Relaxed structures: Y6ScInN8

In Y6ScInN8, every In atom was replaced by Al or Ga. Each began in the structure of Y6ScInN8, and the atoms and the lattice relaxed within its symmetry.

Y6ScInN8 (P2/m), relaxed in r2SCAN+rVV10 (VASP):
{"group": "P2/m", "cell": {"a": 5.915, "b": 3.409, "c": 11.215, "beta": 99.87}, "sites": [["In", "1e", 0.5, 0.5, 0], ["N", "2m", 0.1246, 0, 0.3723], ["N", "2m", 0.3674, 0, 0.1184], ["N", "2n", 0.1154, 0.5, 0.882], ["N", "2n", 0.3745, 0.5, 0.6291], ["Sc", "1a", 0, 0, 0], ["Y", "1f", 0, 0.5, 0.5], ["Y", "1g", 0.5, 0, 0.5], ["Y", "2m", 0.251, 0, 0.7577], ["Y", "2n", 0.2493, 0.5, 0.2433]]}

Y6ScAlN8 (P2/m), relaxed in r2SCAN+rVV10 (VASP):
{"group": "P2/m", "cell": {"a": 5.844, "b": 3.358, "c": 11.096, "beta": 99.81}, "sites": [["Al", "1e", 0.5, 0.5, 0], ["N", "2m", 0.1256, 0, 0.3691], ["N", "2m", 0.3787, 0, 0.1069], ["N", "2n", 0.13, 0.5, 0.8879], ["N", "2n", 0.3764, 0.5, 0.6303], ["Sc", "1a", 0, 0, 0], ["Y", "1f", 0, 0.5, 0.5], ["Y", "1g", 0.5, 0, 0.5], ["Y", "2m", 0.2533, 0, 0.7618], ["Y", "2n", 0.2505, 0.5, 0.2387]]}

Y6ScGaN8 (P2/m), relaxed in r2SCAN+rVV10 (VASP):
{"group": "P2/m", "cell": {"a": 5.894, "b": 3.366, "c": 11.088, "beta": 99.45}, "sites": [["Ga", "1e", 0.5, 0.5, 0], ["N", "2m", 0.1277, 0, 0.37], ["N", "2m", 0.3779, 0, 0.1088], ["N", "2n", 0.1149, 0.5, 0.8838], ["N", "2n", 0.374, 0.5, 0.6304], ["Sc", "1a", 0, 0, 0], ["Y", "1f", 0, 0.5, 0.5], ["Y", "1g", 0.5, 0, 0.5], ["Y", "2m", 0.2499, 0, 0.7618], ["Y", "2n", 0.2534, 0.5, 0.24]]}
